Relaxed structures: Bi3SbS2Te4

One point defect at a time was put into Bi3SbS2Te4: Te vacancy (next to 6 Bi); Te-on-Bi antisite (site 1 of 3). The perfect cell has 30 atoms. Its lattice was held, and the atoms relaxed.

Bi3SbS2Te4 (Cm), relaxed in r2SCAN+D3(BJ) (VASP):
{"group": "Cm", "cell": {"a": 7.355, "b": 4.246, "c": 20.134, "beta": 96.99}, "sites": [["Bi", "2a", 0.1955, 0, 0.5878], ["Bi", "2a", 0.2077, 0.5, 0.1206], ["Bi", "2a", 0.2914, 0.5, 0.3765], ["S", "2a", 0.1036, 0, 0.3127], ["S", "2a", 0.3954, 0, 0.1846], ["Sb", "2a", 0.3055, 0, 0.9148], ["Te", "2a", 0.0052, 0, 0.0145], ["Te", "2a", 0.1099, 0.5, 0.8289], ["Te", "2a", 0.3922, 0.5, 0.6775], ["Te", "2a", 0.4936, 0, 0.4822]]}

Bi3SbS2Te4 (Cm), relaxed in rev-vdW-DF2 (VASP):
{"group": "Cm", "cell": {"a": 7.399, "b": 4.272, "c": 19.868, "beta": 97.13}, "sites": [["Bi", "2a", 0.209, 0, 0.6251], ["Bi", "2a", 0.2919, 0, 0.8777], ["Bi", "2a", 0.3038, 0.5, 0.4102], ["S", "2a", 0.1033, 0.5, 0.8118], ["S", "2a", 0.3976, 0.5, 0.6908], ["Sb", "2a", 0.1954, 0.5, 0.0873], ["Te", "2a", 0.0062, 0.5, 0.5175], ["Te", "2a", 0.106, 0, 0.318], ["Te", "2a", 0.3919, 0, 0.1759], ["Te", "2a", 0.4949, 0.5, 0.9857]]}

A neutral Te vacancy (next to 6 Bi) in Bi3SbS2Te4 (Cm), 30-atom cell, relaxed in r2SCAN+D3(BJ) (VASP):
29
Lattice="0 7.3545 0 6.3692 -3.6773 0 -2.1231 -1.2258 -19.9839" pbc="T T T"
Te 2.121 -1.225 -19.707
Te 4.245 2.449 -19.707
Te 0.002 2.452 -19.707
Bi -0.003 0 -17.592
Bi 4.244 -0.003 -17.592
Bi 2.123 3.677 -17.593
S 4.247 -2.451 -16.266
S 2.123 1.222 -16.327
S -0.003 4.904 -16.327
S 1.995 -1.153 -13.723
S 4.245 2.305 -13.723
S 0.135 2.529 -13.725
Bi 0.114 -0.062 -12.412
Bi 4.25 0.13 -12.412
Bi 2.019 3.617 -12.404
Te 2.126 1.221 -10.355
Te -0.003 4.908 -10.355
Bi 2.442 -1.413 -8.216
Bi -0.324 2.265 -8.226
Bi 4.243 2.822 -8.216
Te 0.051 -0.028 -6.449
Te 4.247 0.058 -6.449
Te 2.074 3.649 -6.432
Te 4.244 -2.453 -3.454
Te 2.123 1.225 -3.434
Te 0 4.904 -3.434
Sb 2.132 -1.233 -1.721
Sb -0.012 2.445 -1.722
Sb 4.245 2.463 -1.721

A neutral Te vacancy (next to 6 Bi) in Bi3SbS2Te4 (Cm), 30-atom cell, relaxed in rev-vdW-DF2 (VASP):
29
Lattice="0 7.3992 0 6.4079 -3.6996 0 -2.136 -1.2332 -19.7138" pbc="T T T"
Te 2.134 -1.231 -19.452
Te -0.002 2.465 -19.454
Te 4.273 2.463 -19.452
Bi -0.003 -0.001 -17.326
Bi 4.269 -0.002 -17.326
Bi 2.135 3.699 -17.331
S 4.27 -2.467 -15.986
S 2.136 1.23 -16.036
S -0.003 4.935 -16.036
S 2.034 -1.175 -13.569
S 4.271 2.349 -13.569
S 0.113 2.532 -13.576
Bi 0.101 -0.053 -12.254
Bi 4.276 0.114 -12.254
Bi 2.045 3.647 -12.246
Te 2.141 1.224 -10.172
Te -0.005 4.942 -10.172
Bi 2.432 -1.408 -8.085
Bi -0.292 2.298 -8.089
Bi 4.268 2.81 -8.085
Te 0.067 -0.04 -6.288
Te 4.271 0.078 -6.288
Te 2.071 3.662 -6.262
Te 4.268 -2.469 -3.534
Te 2.136 1.233 -3.491
Te -0.001 4.933 -3.491
Sb 2.147 -1.243 -1.757
Sb -0.015 2.458 -1.752
Sb 4.269 2.481 -1.757

A neutral Te-on-Bi antisite (site 1 of 3) in Bi3SbS2Te4 (Cm), 30-atom cell, spin-polarized, relaxed in r2SCAN+D3(BJ) (VASP):
30
Lattice="0 7.3545 0 6.3692 -3.6773 0 -2.1231 -1.2258 -19.9839" pbc="T T T"
Te 1.972 -1.313 -19.669
Te -0.07 2.436 -19.676
Te 4.198 2.398 -19.676
Bi 0.015 -0.118 -17.586
Te 4.063 -0.105 -17.567
Bi 2.028 3.75 -17.586
S 4.131 -2.261 -16.345
S 2.23 1.031 -16.345
S 0.191 5.013 -16.198
S 0.07 2.454 -13.777
S 4.283 2.511 -13.777
S 2.181 -1.192 -13.702
Bi 0.048 0.035 -12.467
Bi 4.302 0.032 -12.49
Bi 2.177 3.701 -12.467
Te 4.287 -2.417 -10.369
Te 2.173 1.244 -10.369
Te 0.035 4.923 -10.352
Bi 2.152 -1.209 -8.259
Bi 0.038 2.475 -8.244
Bi 4.285 2.473 -8.244
Te 0.035 0.015 -6.455
Te 4.272 0.015 -6.46
Te 2.154 3.7 -6.455
Te 4.199 -2.481 -3.38
Te 2.074 1.2 -3.38
Te -0.102 4.844 -3.414
Sb 0.009 2.411 -1.715
Sb 4.215 2.479 -1.715
Sb 2.047 -1.269 -1.595

A neutral Te-on-Bi antisite (site 1 of 3) in Bi3SbS2Te4 (Cm), 30-atom cell, spin-polarized, relaxed in rev-vdW-DF2 (VASP):
30
Lattice="0 7.3992 0 6.4079 -3.6996 0 -2.136 -1.2332 -19.7138" pbc="T T T"
Te 2.007 -1.307 -19.416
Te 4.231 2.409 -19.389
Te -0.07 2.46 -19.389
Te 4.138 -0.077 -17.36
Bi 0.008 -0.084 -17.29
Bi 2.067 3.748 -17.29
S 4.198 -2.3 -16.066
S 2.243 1.086 -16.066
S 0.148 5.018 -15.922
S 0.071 2.464 -13.661
S 4.305 2.529 -13.661
S 2.183 -1.206 -13.603
Bi 4.324 0.03 -12.359
Bi 0.044 0.029 -12.332
Bi 2.183 3.723 -12.332
Te 4.304 -2.434 -10.221
Te 2.181 1.245 -10.221
Te 0.021 4.945 -10.204
Bi 2.152 -1.224 -8.109
Bi 0.027 2.481 -8.09
Bi 4.298 2.482 -8.09
Te 0.023 0.006 -6.271
Te 4.284 0.007 -6.281
Te 2.153 3.717 -6.271
Te -0.097 4.877 -3.459
Te 4.23 -2.487 -3.427
Te 2.097 1.208 -3.427
Sb -0.005 2.435 -1.722
Sb 4.242 2.478 -1.722
Sb 2.087 -1.262 -1.63
